Ta3NbNi4 (I4mm)

Ta3NbNi4 was derived from TaNi (P4/nmm) by replacing 25% of the Ta by Nb in an ordered pattern.

We optimised the atoms and lattice with plane-wave r2SCAN in our DFT code, keeping the symmetry. We then ran RPA@r2SCAN (VASP) on the result. For comparison we relaxed it with PBEsol (our DFT code).

Computing times, on virtual CPUs of a shared AMD EPYC server
Method | k-points | One run
r2SCAN (our DFT code) | 9×9×9 | 95 s on 1 CPU
PBEsol (our DFT code) | 9×9×9 | 61 s on 1 CPU
RPA@r2SCAN (VASP) | n/a | not given
One run is the wall time to compute the 8-atom cell from scratch, at fixed geometry with those k-points, plus any analysis of its bands, orbitals and charges, which differs between methods. The RPA's time for a cell covers about twenty starts of its program, on the primitive cell and several k-meshes, which count as one run.

The properties listed below are for a state with no moment on Ni. The RPA's numerical error is about 5 meV per atom in a crystal with a clear gap and 15 in one without, or at times three times that, so it doesn't resolve smaller differences. Its formation energies count from magnetic elements whose own energies can be 0.1 to 0.2 eV per atom off. The density of states is a broadened average over interpolated bands, and can be 20% or more from the value at the Fermi level itself.

{"space_group": "I4mm (No. 107)", "abc_angstrom": [4.449, 4.449, 11.551], "angles": [90, 90, 90], "sites": [["Ni", "2a", 0, 0, 0.0587], ["Ni", "2a", 0, 0, 0.5578], ["Ni", "4b", 0, 0.5, 0.4422], ["Nb", "2a", 0, 0, 0.8295], ["Ta", "2a", 0, 0, 0.3305], ["Ta", "4b", 0, 0.5, 0.1695]]}

Formation energy (eV/atom): r2SCAN gives −0.213, PBEsol gives −0.231, RPA@r2SCAN gives −0.212
Volume per atom (Å³): r2SCAN gives 14.29, PBEsol gives 14.09
Bulk modulus (GPa): r2SCAN gives 222, PBEsol gives 226
Density of states within 0.4 eV of E_F (states/eV per atom): r2SCAN gives 0.54, PBEsol gives 0.59

It has no band gap in r2SCAN, and the states at the Fermi level are mainly Ta d and Ni d. The machine-learned potential MACE-MPA-0 disagrees on the bulk modulus, giving 158 GPa.

At 0 K, PBEsol finds no imaginary vibration at the zone centre, though the machine-learned potential MACE-MPA-0 finds a vibration that is very soft or unstable. In RPA@r2SCAN (VASP), at the r2SCAN geometry, this crystal's energy of mixing from TaNi and NbNi in the P4/nmm structure is −10.8 meV/atom. Between two structures, the frozen 4f shell of Ta can add up to 5 meV per atom for each 1% by which their volumes differ.